Relaxed structures: TiSi2

One point defect at a time was put into TiSi2: Si vacancy (8-fold site); Ti vacancy; H interstitial. The perfect cell has 30 atoms. Its lattice was held, and the atoms relaxed.

A neutral H interstitial in TiSi2 (Cmcm), 30-atom cell, relaxed in PBEsol:
31
Lattice="1.7582 -6.6745 3.5556 -1.7582 -6.6745 -3.5556 7.0329 0 -3.5556" pbc="T T T"
Ti 5.289 -8.001 -6.212
Si 5.304 -9.956 -4.442
Si 3.535 -7.42 -4.437
Ti 5.298 -5.255 -4.441
Si 5.324 -12.529 -2.668
H 2.988 -11.457 -2.668
Si 7.056 -9.971 -2.662
Si 3.571 -9.818 -2.67
Ti 1.769 -7.987 -2.67
Ti 5.317 -7.971 -2.668
Si 0.018 -5.82 -2.675
Si 3.533 -5.805 -2.668
Si 7.051 -5.821 -2.656
Si 1.773 -3.302 -2.673
Si 5.299 -3.297 -2.66
Ti 3.532 -1.333 -2.668
Ti 0.021 -11.926 -0.887
Ti 3.522 -11.922 -0.921
Si 5.301 -9.96 -0.888
Si 1.766 -9.946 -0.887
Si 0.022 -7.414 -0.892
Si 3.541 -7.449 -0.912
Si 7.059 -7.44 -0.888
Ti 1.774 -5.255 -0.893
Ti 5.281 -5.246 -0.859
Si 0.019 -3.288 -0.884
Si 3.525 -3.272 -0.899
Si 1.771 -0.798 -0.871
Ti 1.767 -8.013 0.885
Si 3.442 -5.954 0.891
Si 1.783 -3.3 0.886
